Relaxed structures: NaSrHg2

In NaSrHg2, every Na atom was replaced by Ca, Cd or Tl. Each began in the structure of NaSrHg2, and the atoms and the lattice relaxed within its symmetry.

NaSrHg2 (Fm-3m), relaxed in PBEsol (GPAW):
{"group": "Fm-3m", "cell": {"a": 7.626}, "sites": [["Hg", "8c", 0.25, 0.25, 0.25], ["Na", "4b", 0, 0, 0.5], ["Sr", "4a", 0, 0, 0]]}

CaSrHg2 (Fm-3m), relaxed in PBEsol (GPAW):
{"group": "Fm-3m", "cell": {"a": 7.678}, "sites": [["Ca", "4b", 0, 0, 0.5], ["Hg", "8c", 0.25, 0.25, 0.25], ["Sr", "4a", 0, 0, 0]]}

CdSrHg2 (Fm-3m), unstable to distortion according to a learned potential, relaxed in PBEsol (GPAW):
{"group": "Fm-3m", "cell": {"a": 7.378}, "sites": [["Cd", "4b", 0, 0, 0.5], ["Hg", "8c", 0.25, 0.25, 0.25], ["Sr", "4a", 0, 0, 0]]}

TlSrHg2 (Fm-3m), relaxed in PBEsol (GPAW) (doubtful):
{"group": "Fm-3m", "cell": {"a": 7.528}, "sites": [["Hg", "8c", 0.25, 0.25, 0.25], ["Sr", "4a", 0, 0, 0], ["Tl", "4b", 0, 0, 0.5]]}

TlSrHg2 (Fm-3m), held on the lattice of NaSrHg2, relaxed in PBEsol (GPAW):
{"group": "Fm-3m", "cell": {"a": 7.626}, "sites": [["Hg", "8c", 0.25, 0.25, 0.25], ["Sr", "4a", 0, 0, 0], ["Tl", "4b", 0, 0, 0.5]]}
